Relaxed structures: Sn3Pb3S2Se4

Biaxial strain was applied to Sn3Pb3S2Se4 in the (010) plane. Positive strain is tensile. Indices refer to the conventional cell of the ordered crystal (C2). The atoms and the rest of the lattice relaxed, so that the only stress is the imposed one.

Sn3Pb3S2Se4 (C2), relaxed in r2SCAN (our DFT code):
{"group": "C2", "cell": {"a": 7.388, "b": 12.983, "c": 7.386, "beta": 109.61}, "sites": [["Pb", "2a", 0, 0.0063, 0], ["Pb", "2a", 0, 0.3463, 0], ["Pb", "2b", 0, 0.5077, 0.5], ["S", "4c", 0.2388, 0.9921, 0.7374], ["Se", "4c", 0.2462, 0.8196, 0.2504], ["Se", "4c", 0.2488, 0.1636, 0.2483], ["Sn", "2a", 0, 0.6722, 0], ["Sn", "2b", 0, 0.1662, 0.5], ["Sn", "2b", 0, 0.8506, 0.5]]}

Sn3Pb3S2Se4 (C2), relaxed in AM05 (VASP):
{"group": "C2", "cell": {"a": 7.303, "b": 12.648, "c": 7.303, "beta": 109.48}, "sites": [["Pb", "2a", 0, 0.0017, 0], ["Pb", "2a", 0, 0.3421, 0], ["Pb", "2b", 0, 0.4997, 0.5], ["S", "4c", 0.2435, 0.0008, 0.7434], ["Se", "4c", 0.2447, 0.8246, 0.2508], ["Se", "4c", 0.247, 0.6699, 0.7475], ["Sn", "2a", 0, 0.6615, 0], ["Sn", "2b", 0, 0.1609, 0.5], ["Sn", "2b", 0, 0.8433, 0.5]]}

Sn3Pb3S2Se4 (C2), relaxed in N12 (VASP):
{"group": "C2", "cell": {"a": 7.338, "b": 12.896, "c": 7.328, "beta": 109.58}, "sites": [["Pb", "2a", 0, 0.0063, 0], ["Pb", "2a", 0, 0.3465, 0], ["Pb", "2b", 0, 0.5072, 0.5], ["S", "4c", 0.2397, 0.9923, 0.7385], ["Se", "4c", 0.2462, 0.8193, 0.2512], ["Se", "4c", 0.2494, 0.1638, 0.2489], ["Sn", "2a", 0, 0.6716, 0], ["Sn", "2b", 0, 0.1662, 0.5], ["Sn", "2b", 0, 0.8516, 0.5]]}

Sn3Pb3S2Se4 (C2), relaxed in r2SCAN+SOC (our DFT code):
{"group": "C2", "cell": {"a": 7.369, "b": 12.983, "c": 7.369, "beta": 109.71}, "sites": [["Pb", "2a", 0, 0.0071, 0], ["Pb", "2a", 0, 0.3476, 0], ["Pb", "2b", 0, 0.5085, 0.5], ["S", "4c", 0.238, 0.992, 0.7369], ["Se", "4c", 0.2456, 0.8184, 0.2508], ["Se", "4c", 0.2491, 0.1636, 0.249], ["Sn", "2a", 0, 0.672, 0], ["Sn", "2b", 0, 0.1662, 0.5], ["Sn", "2b", 0, 0.8506, 0.5]]}

Sn3Pb3S2Se4 (C2), -1% biaxial strain in the (010) plane, relaxed in r2SCAN (our DFT code):
{"group": "C2", "cell": {"a": 7.314, "b": 13.103, "c": 7.311, "beta": 109.61}, "sites": [["Pb", "2a", 0, 0.007, 0], ["Pb", "2a", 0, 0.3467, 0], ["Pb", "2b", 0, 0.5078, 0.5], ["S", "4c", 0.2403, 0.9917, 0.7393], ["Se", "4c", 0.2463, 0.819, 0.2511], ["Se", "4c", 0.2494, 0.1634, 0.2489], ["Sn", "2a", 0, 0.6714, 0], ["Sn", "2b", 0, 0.1678, 0.5], ["Sn", "2b", 0, 0.8511, 0.5]]}

Sn3Pb3S2Se4 (C2), -1% biaxial strain in the (010) plane, relaxed in PBEsol (our DFT code):
{"group": "C2", "cell": {"a": 7.219, "b": 12.726, "c": 7.219, "beta": 109.49}, "sites": [["Pb", "2a", 0, 0.0011, 0], ["Pb", "2a", 0, 0.3416, 0], ["Pb", "2b", 0, 0.4986, 0.5], ["S", "4c", 0.2446, 0.0021, 0.7446], ["Se", "4c", 0.2447, 0.8251, 0.251], ["Se", "4c", 0.2465, 0.6708, 0.747], ["Sn", "2a", 0, 0.6598, 0], ["Sn", "2b", 0, 0.1606, 0.5], ["Sn", "2b", 0, 0.8421, 0.5]]}

Sn3Pb3S2Se4 (C2), -1% biaxial strain in the (010) plane, relaxed in r2SCAN+SOC (our DFT code):
{"group": "C2", "cell": {"a": 7.297, "b": 13.103, "c": 7.295, "beta": 109.69}, "sites": [["Pb", "2a", 0, 0.0076, 0], ["Pb", "2a", 0, 0.3479, 0], ["Pb", "2b", 0, 0.5087, 0.5], ["S", "4c", 0.2389, 0.9917, 0.738], ["Se", "4c", 0.2459, 0.8179, 0.2513], ["Se", "4c", 0.2494, 0.1635, 0.2492], ["Sn", "2a", 0, 0.6717, 0], ["Sn", "2b", 0, 0.167, 0.5], ["Sn", "2b", 0, 0.851, 0.5]]}

Sn3Pb3S2Se4 (C2), -0.5% biaxial strain in the (010) plane, relaxed in r2SCAN (our DFT code):
{"group": "C2", "cell": {"a": 7.351, "b": 13.045, "c": 7.348, "beta": 109.61}, "sites": [["Pb", "2a", 0, 0.0066, 0], ["Pb", "2a", 0, 0.3465, 0], ["Pb", "2b", 0, 0.5079, 0.5], ["S", "4c", 0.2394, 0.9918, 0.7381], ["Se", "4c", 0.2463, 0.8193, 0.2508], ["Se", "4c", 0.2489, 0.1635, 0.2485], ["Sn", "2a", 0, 0.6721, 0], ["Sn", "2b", 0, 0.1669, 0.5], ["Sn", "2b", 0, 0.8509, 0.5]]}

Sn3Pb3S2Se4 (C2), -0.5% biaxial strain in the (010) plane, relaxed in PBEsol (our DFT code):
{"group": "C2", "cell": {"a": 7.256, "b": 12.676, "c": 7.256, "beta": 109.49}, "sites": [["Pb", "2a", 0, 0.0011, 0], ["Pb", "2a", 0, 0.3415, 0], ["Pb", "2b", 0, 0.4987, 0.5], ["S", "4c", 0.2445, 0.002, 0.7445], ["Se", "4c", 0.2447, 0.8252, 0.2509], ["Se", "4c", 0.2466, 0.6708, 0.747], ["Sn", "2a", 0, 0.66, 0], ["Sn", "2b", 0, 0.1605, 0.5], ["Sn", "2b", 0, 0.8421, 0.5]]}

Sn3Pb3S2Se4 (C2), -0.5% biaxial strain in the (010) plane, relaxed in r2SCAN+SOC (our DFT code):
{"group": "C2", "cell": {"a": 7.334, "b": 13.04, "c": 7.331, "beta": 109.69}, "sites": [["Pb", "2a", 0, 0.0073, 0], ["Pb", "2a", 0, 0.3477, 0], ["Pb", "2b", 0, 0.5086, 0.5], ["S", "4c", 0.2385, 0.9919, 0.7375], ["Se", "4c", 0.2458, 0.8182, 0.2511], ["Se", "4c", 0.2492, 0.1635, 0.2491], ["Sn", "2a", 0, 0.6719, 0], ["Sn", "2b", 0, 0.1666, 0.5], ["Sn", "2b", 0, 0.8508, 0.5]]}

Sn3Pb3S2Se4 (C2), +0.5% biaxial strain in the (010) plane, relaxed in r2SCAN (our DFT code):
{"group": "C2", "cell": {"a": 7.425, "b": 12.93, "c": 7.422, "beta": 109.61}, "sites": [["Pb", "2a", 0, 0.006, 0], ["Pb", "2a", 0, 0.3461, 0], ["Pb", "2b", 0, 0.5076, 0.5], ["S", "4c", 0.2382, 0.9923, 0.7366], ["Se", "4c", 0.2461, 0.8199, 0.25], ["Se", "4c", 0.2486, 0.1637, 0.2481], ["Sn", "2a", 0, 0.6725, 0], ["Sn", "2b", 0, 0.1655, 0.5], ["Sn", "2b", 0, 0.8505, 0.5]]}

Sn3Pb3S2Se4 (C2), +0.5% biaxial strain in the (010) plane, relaxed in PBEsol (our DFT code):
{"group": "C2", "cell": {"a": 7.329, "b": 12.579, "c": 7.329, "beta": 109.49}, "sites": [["Pb", "2a", 0, 0.001, 0], ["Pb", "2a", 0, 0.3415, 0], ["Pb", "2b", 0, 0.4989, 0.5], ["S", "4c", 0.2441, 0.0019, 0.7441], ["Se", "4c", 0.2447, 0.8254, 0.2507], ["Se", "4c", 0.2466, 0.6707, 0.7472], ["Sn", "2a", 0, 0.6603, 0], ["Sn", "2b", 0, 0.1602, 0.5], ["Sn", "2b", 0, 0.8421, 0.5]]}

Sn3Pb3S2Se4 (C2), +0.5% biaxial strain in the (010) plane, relaxed in r2SCAN+SOC (our DFT code):
{"group": "C2", "cell": {"a": 7.408, "b": 12.926, "c": 7.405, "beta": 109.69}, "sites": [["Pb", "2a", 0, 0.0069, 0], ["Pb", "2a", 0, 0.3475, 0], ["Pb", "2b", 0, 0.5084, 0.5], ["S", "4c", 0.2376, 0.9921, 0.7363], ["Se", "4c", 0.2455, 0.8186, 0.2505], ["Se", "4c", 0.249, 0.1637, 0.2488], ["Sn", "2a", 0, 0.6723, 0], ["Sn", "2b", 0, 0.1658, 0.5], ["Sn", "2b", 0, 0.8504, 0.5]]}

Sn3Pb3S2Se4 (C2), +1% biaxial strain in the (010) plane, relaxed in r2SCAN (our DFT code):
{"group": "C2", "cell": {"a": 7.462, "b": 12.872, "c": 7.459, "beta": 109.61}, "sites": [["Pb", "2a", 0, 0.0058, 0], ["Pb", "2a", 0, 0.346, 0], ["Pb", "2b", 0, 0.5076, 0.5], ["S", "4c", 0.2376, 0.9924, 0.7357], ["Se", "4c", 0.2459, 0.8201, 0.2495], ["Se", "4c", 0.2484, 0.1638, 0.2479], ["Sn", "2a", 0, 0.6727, 0], ["Sn", "2b", 0, 0.165, 0.5], ["Sn", "2b", 0, 0.8503, 0.5]]}

Sn3Pb3S2Se4 (C2), +1% biaxial strain in the (010) plane, relaxed in PBEsol (our DFT code):
{"group": "C2", "cell": {"a": 7.365, "b": 12.531, "c": 7.365, "beta": 109.49}, "sites": [["Pb", "2a", 0, 0.001, 0], ["Pb", "2a", 0, 0.3416, 0], ["Pb", "2b", 0, 0.499, 0.5], ["S", "4c", 0.2439, 0.0017, 0.7438], ["Se", "4c", 0.2446, 0.8255, 0.2506], ["Se", "4c", 0.2467, 0.6707, 0.7473], ["Sn", "2a", 0, 0.6605, 0], ["Sn", "2b", 0, 0.1601, 0.5], ["Sn", "2b", 0, 0.8421, 0.5]]}

Sn3Pb3S2Se4 (C2), +1% biaxial strain in the (010) plane, relaxed in AM05 (VASP):
{"group": "C2", "cell": {"a": 7.377, "b": 12.556, "c": 7.377, "beta": 109.49}, "sites": [["Pb", "2a", 0, 0.0017, 0], ["Pb", "2a", 0, 0.3422, 0], ["Pb", "2b", 0, 0.5, 0.5], ["S", "4c", 0.2429, 0.0005, 0.7426], ["Se", "4c", 0.2446, 0.8247, 0.2505], ["Se", "4c", 0.2472, 0.6697, 0.7478], ["Sn", "2a", 0, 0.6622, 0], ["Sn", "2b", 0, 0.1606, 0.5], ["Sn", "2b", 0, 0.8434, 0.5]]}

Sn3Pb3S2Se4 (C2), +1% biaxial strain in the (010) plane, relaxed in N12 (VASP):
{"group": "C2", "cell": {"a": 7.415, "b": 12.81, "c": 7.397, "beta": 109.59}, "sites": [["Pb", "2a", 0, 0.0062, 0], ["Pb", "2a", 0, 0.3465, 0], ["Pb", "2b", 0, 0.5076, 0.5], ["S", "4c", 0.2386, 0.992, 0.737], ["Se", "4c", 0.2463, 0.8194, 0.2505], ["Se", "4c", 0.2489, 0.1634, 0.2482], ["Sn", "2a", 0, 0.6725, 0], ["Sn", "2b", 0, 0.1657, 0.5], ["Sn", "2b", 0, 0.8517, 0.5]]}

Sn3Pb3S2Se4 (C2), +1% biaxial strain in the (010) plane, relaxed in r2SCAN+SOC (our DFT code):
{"group": "C2", "cell": {"a": 7.445, "b": 12.871, "c": 7.442, "beta": 109.69}, "sites": [["Pb", "2a", 0, 0.0067, 0], ["Pb", "2a", 0, 0.3473, 0], ["Pb", "2b", 0, 0.5084, 0.5], ["S", "4c", 0.2369, 0.9921, 0.7354], ["Se", "4c", 0.2454, 0.8188, 0.25], ["Se", "4c", 0.2488, 0.1637, 0.2486], ["Sn", "2a", 0, 0.6725, 0], ["Sn", "2b", 0, 0.1653, 0.5], ["Sn", "2b", 0, 0.8504, 0.5]]}

Sn3Pb3S2Se4 (C2), +1% biaxial strain in the (010) plane, other dimensions held, relaxed in r2SCAN (our DFT code):
{"group": "C2", "cell": {"a": 7.462, "b": 12.986, "c": 7.459, "beta": 109.61}, "sites": [["Pb", "2a", 0, 0.0067, 0], ["Pb", "2a", 0, 0.3467, 0], ["Pb", "2b", 0, 0.5088, 0.5], ["S", "4c", 0.2379, 0.991, 0.7361], ["Se", "4c", 0.2464, 0.8192, 0.2499], ["Se", "4c", 0.248, 0.1627, 0.2475], ["Sn", "2a", 0, 0.6738, 0], ["Sn", "2b", 0, 0.1667, 0.5], ["Sn", "2b", 0, 0.8516, 0.5]]}

Sn3Pb3S2Se4 (C2), +1% biaxial strain in the (010) plane, other dimensions held, relaxed in PBEsol (our DFT code):
{"group": "C2", "cell": {"a": 7.365, "b": 12.627, "c": 7.365, "beta": 109.49}, "sites": [["Pb", "2a", 0, 0.0014, 0], ["Pb", "2a", 0, 0.3418, 0], ["Pb", "2b", 0, 0.4997, 0.5], ["S", "4c", 0.2436, 0.001, 0.7434], ["Se", "4c", 0.2448, 0.8251, 0.2506], ["Se", "4c", 0.247, 0.6701, 0.7476], ["Sn", "2a", 0, 0.6615, 0], ["Sn", "2b", 0, 0.1605, 0.5], ["Sn", "2b", 0, 0.8428, 0.5]]}

Sn3Pb3S2Se4 (C2), +1% biaxial strain in the (010) plane, other dimensions held, relaxed in r2SCAN+SOC (our DFT code):
{"group": "C2", "cell": {"a": 7.445, "b": 12.98, "c": 7.442, "beta": 109.69}, "sites": [["Pb", "2a", 0, 0.0077, 0], ["Pb", "2a", 0, 0.3482, 0], ["Pb", "2b", 0, 0.5097, 0.5], ["S", "4c", 0.2371, 0.9907, 0.7357], ["Se", "4c", 0.246, 0.818, 0.2503], ["Se", "4c", 0.2484, 0.1626, 0.2482], ["Sn", "2a", 0, 0.6737, 0], ["Sn", "2b", 0, 0.1667, 0.5], ["Sn", "2b", 0, 0.8514, 0.5]]}
